Crystal record: Ni7Ag2Cu19 (P4/mmm)

The starting structure is that of PdCu3 (P4/mmm), with Pd replaced by Ni, and the Cu on one of its sites replaced by Ag.

VASP relaxed the atoms and the lattice in PBE, with PBE PAW potentials (Ni_pv, Cu, Ag), a 520 eV cutoff, Gaussian smearing of 0.1 eV and 7×7×1 k-points along the computed cell's own vectors. The spins are collinear and spin–orbit coupling is left out, so no moment has an orbital part. An atom's moment is the part within a sphere round it, so the atoms' moments needn't add up to the cell's.

Computing times, on virtual CPUs of a shared Intel Xeon server
Method | k-points | Work | Runs | Total CPU time
PBE (VASP) | 7×7×1 | 1 cell of 28 atoms, relaxed | 4 | 6.9 h
A total includes any relaxation, mostly from another method's geometry, and further runs for band edges, spin states, other properties or references, whose cells and meshes can differ.

The PBE formation energy is against the pure elements, each relaxed by the same method, and has no fitted corrections. In a test on known compounds, such values lay typically 0.05 eV per atom from measured enthalpies, and over 0.18 in one case of ten.

Property | Method and value
Net spin moment of the 28-atom cell | PBE gives 0.00 μB
Formation energy | PBE gives 0.051 eV/atom
Volume | PBE gives 12.04 Å³ per atom

In PBE the state given has no atom with a moment of 0.1 μB or more, and no gap or one of under 0.1 eV. Its spins started with sizes of 1.5 μB on Ni. The crystal was first relaxed from a start with parallel spins, and two other patterns of signs were then tried at that geometry. Both ended with much the same moments as the first. An order that wasn't tried may lie lower. The relaxation kept the symmetry of the atoms and their starting spins. Any distortions of under 0.02 Å were then averaged out.

As the formation energy is positive, the crystal is unstable against its elements in this method.

The crystal is tetragonal, P4/mmm (No. 123), with a = 3.672 Å, c = 25.000 Å. These and the sites are of the conventional cell, and the computed one has 28 atoms.

Element | Site | Position | Spin moment in PBE (μB)
Ni | 2g | 0, 0, 0.3607 | 0.00
Ni | 2h | 1/2, 1/2, 0.0698 | 0.00
Ni | 2h | 1/2, 1/2, 0.2159 | 0.00
Ni | 1b | 0, 0, 1/2 | 0.00
Cu | 4i | 0, 1/2, 0.1393 | 0.00
Cu | 2g | 0, 0, 0.0696 | 0.00
Cu | 2h | 1/2, 1/2, 0.3611 | 0.00
Cu | 4i | 0, 1/2, 0.2916 | 0.00
Cu | 4i | 0, 1/2, 0.4304 | 0.00
Cu | 1d | 1/2, 1/2, 1/2 | 0.00
Cu | 2f | 0, 1/2, 0 | 0.00
Ag | 2g | 0, 0, 0.2155 | 0.00